Crystal record: HgGa4As4S (R3m)

The starting structure is a calculated one, made by putting other elements into a structure from the Materials Project or the Crystallography Open Database and relaxing it with the learned potential PET-OMat.

We optimised the atoms and lattice with plane-wave HSE06 in VASP, keeping the symmetry. For comparison we relaxed it with r2SCAN (VASP) and the machine-learned potential MACE-MPA-0.

Computing times, on virtual CPUs of a shared Intel Xeon server
Method | k-points | One run
HSE06 (VASP) | 3×3×3 | 7.5 min on 8 CPUs
r2SCAN (VASP) | 7×7×7 | 9.2 min on 1 CPU
r2SCAN+rVV10 (VASP) | 7×7×7 | 29 min on 1 CPU
HLE17 (VASP) | 7×7×7 | 9.8 min on 1 CPU
HSEsol (VASP) | 4×4×4 | 11 min on 16 CPUs
MACE-MPA-0 | n/a | under 1 s on 1 CPU
One run is the wall time to compute the 10-atom cell from scratch, at fixed geometry with those k-points, plus any analysis of its bands, orbitals and charges, which differs between methods. Semilocal runs correct the energies, forces and stresses of HSE06 (VASP) for a coarse k-mesh, and a single run's time leaves them out.

Spin-orbit coupling is left out of the properties listed below, though the crystal holds Hg. The formation energy's elemental references include the S8 molecule. The HSE06 k-mesh is coarse, which can put its gap about 0.1 eV off.

The crystal is trigonal, R3m (No. 160, hexagonal axes), with a = 4.032 Å, c = 49.845 Å. Its sites are S 3a (0, 0, 0.6432); Ga 3a (0, 0, 0.1986), 3a (0, 0, 0.4006), 3a (0, 0, 0.5973), 3a (0, 0, 0.7997); As 3a (0, 0, 0.0513), 3a (0, 0, 0.2480), 3a (0, 0, 0.4501), 3a (0, 0, 0.8490); Hg 3a (0, 0, 0.0001).

At 0 K, PBEsol in the program VASP finds no imaginary vibration at the zone centre.

Band gap (eV): HSE06 gives 1.15, r2SCAN gives 0.67
Formation energy (eV/atom): HSE06 gives −0.440, r2SCAN gives −0.425, MACE-MPA-0 gives −0.316
Volume per atom (Å³): HSE06 gives 23.39, r2SCAN gives 23.31, MACE-MPA-0 gives 24.39
Bulk modulus (GPa): MACE-MPA-0 gives 59

In HSE06 the gap is direct; the valence edge is mainly As p; the conduction edge is mainly Ga s and As s. PBEsol in the program VASP disagrees on the band gap, giving 0.22 eV. Local-orbital AM05 in the program SIESTA disagrees on the band gap, giving 0.33 eV.